Crystal record: Mg4Ta2Se9 (P-3c1)

Mg4Ta2Se9 was built from Mg4Ta2O9 (P-3c1) by replacing O by Se.

The geometry is from PBEsol (VASP, 520 eV cutoff) under symmetry constraints. Single-point runs followed with the hybrid HSE06@PBE (GPAW) and r2SCAN (VASP). Values from the machine-learned potential MACE-MPA-0 follow a separate relaxation.

Computing times, on virtual CPUs of a shared server
Method | k-points | One run
PBEsol (VASP) | 4×4×1 | not given
r2SCAN (VASP) | 4×4×1 | not given
HSE06@PBE (GPAW) | 2×2×1 | 2.3 min on 16 CPUs
MACE-MPA-0 | n/a | under 1 s on 1 CPU
One run is the wall time to compute the 30-atom cell from scratch, at fixed geometry with those k-points, plus any analysis of its bands, orbitals and charges, which differs between methods.

The crystal is trigonal, P-3c1 (No. 165), with a = 6.611 Å, c = 18.047 Å. Its sites are Se 6f (0, 0.3044, 1/4), 12g (0.3345, 0.3158, 0.0844); Mg 4d (1/3, 2/3, 0.0121), 4d (2/3, 1/3, 0.1791); Ta 4c (0, 0, 0.1535). Mg has 6 Se at 2.64 to 2.76 Å; Ta has 6 Se at 2.49 to 2.66 Å.

Property | Method and value
Band gap (eV) | PBEsol gives 0.44, HSE06@PBE gives 1.35, r2SCAN gives 0.78
Formation energy (eV/atom) | PBEsol gives −0.883, MACE-MPA-0 gives −0.886
Volume per atom (Å³) | PBEsol gives 22.77, MACE-MPA-0 gives 23.73
Bulk modulus (GPa) | MACE-MPA-0 gives 50
Harmonic-mean electron mass (m_e) | PBEsol gives 0.257, r2SCAN gives 0.366
Harmonic-mean hole mass (m_e) | PBEsol gives 0.37, r2SCAN gives 0.46

In PBEsol the gap is direct; the valence edge is mainly Se p; the conduction edge is mainly Ta d.

At 0 K, MACE-MPA-0 finds no imaginary vibration at the zone centre.